Relaxed structures: MnCoO4

Sheets with different numbers of (100) layers were taken from layered MnCoO4, stacked as in the bulk. Indices refer to the conventional cell of the ordered crystal (C2/m). On the hexagonal axes of the simpler crystal in which Mn and Co aren't told apart, (100) is of the type {0001}. Each sheet stands free in vacuum, and its atoms and in-plane lattice relaxed.

A sheet of MnCoO4 (C2/m), 1 layer, spin-polarized, relaxed in r2SCAN+D3(BJ):
6
Lattice="4.8607 0 0 0 2.8328 0 0 0 14.9142" pbc="T T F"
O 3.254 0 6.508
O 0.793 1.416 6.515
Co 0 0 7.457
Mn 2.43 1.416 7.457
O 1.607 0 8.406
O 4.068 1.416 8.399

A sheet of MnCoO4 (C2/m), 1 layer, spin-polarized, relaxed in rVV10:
6
Lattice="4.9293 0 0 0 2.8696 0 0 0 14.9142" pbc="T T F"
O 3.284 0 6.486
O 0.797 1.435 6.513
Co 0 0 7.457
Mn 2.465 1.435 7.457
O 1.646 0 8.428
O 4.133 1.435 8.401

A sheet of MnCoO4 (C2/m), 2 layers, spin-polarized, relaxed in r2SCAN+D3(BJ):
12
Lattice="4.8607 0 0 0 2.8337 0 0 0 19.232" pbc="T T F"
O 3.253 0 6.422
O 0.792 1.417 6.429
Co 4.86 0 7.371
Mn 2.429 1.417 7.37
O 1.605 0 8.317
O 4.068 1.417 8.312
O 3.231 0 10.92
O 0.834 1.417 10.915
Mn 0.009 0 11.862
Co 2.439 1.417 11.861
O 1.646 0 12.803
O 4.046 1.417 12.81

A sheet of MnCoO4 (C2/m), 2 layers, spin-polarized, relaxed in rVV10 (doubtful):
12
Lattice="4.9526 0 0 0 2.8639 0 0 0 19.232" pbc="T T F"
O 3.309 0 6.483
O 0.811 1.432 6.504
Co 0.001 0 7.446
Mn 2.477 1.432 7.443
O 1.645 0 8.401
O 4.143 1.432 8.384
O 3.294 0 10.848
O 0.84 1.432 10.831
Mn 0.008 0 11.789
Co 2.484 1.432 11.786
O 1.674 0 12.728
O 4.128 1.432 12.749

A sheet of MnCoO4 (C2/m), 3 layers, spin-polarized, relaxed in r2SCAN+D3(BJ):
18
Lattice="4.8607 0 0 0 2.8341 0 0 0 23.5498" pbc="T T F"
O 3.25 0 6.346
O 0.789 1.417 6.352
Co 4.857 0 7.294
Mn 2.426 1.417 7.294
O 1.602 0 8.24
O 4.065 1.417 8.235
O 3.231 0 10.833
O 0.833 1.417 10.829
Mn 0.008 0 11.775
Co 2.438 1.417 11.775
O 1.646 0 12.717
O 4.044 1.417 12.721
O 3.275 0 15.31
O 0.812 1.417 15.315
Co 0.019 0 16.255
Mn 2.45 1.417 16.256
O 1.627 0 17.204
O 4.087 1.417 17.198

A sheet of MnCoO4 (C2/m), 3 layers, spin-polarized, relaxed in rVV10 (doubtful):
18
Lattice="4.9529 0 0 0 2.8642 0 0 0 23.5498" pbc="T T F"
O 3.31 0 6.481
O 0.812 1.432 6.502
Co 0.001 0 7.444
Mn 2.478 1.432 7.44
O 1.646 0 8.398
O 4.144 1.432 8.382
O 3.296 0 10.834
O 0.841 1.432 10.817
Mn 0.008 0 11.775
Co 2.485 1.432 11.775
O 1.674 0 12.715
O 4.129 1.432 12.732
O 3.324 0 15.151
O 0.825 1.432 15.168
Co 0.015 0 16.106
Mn 2.492 1.432 16.11
O 4.158 1.432 17.048
O 1.659 0 17.069
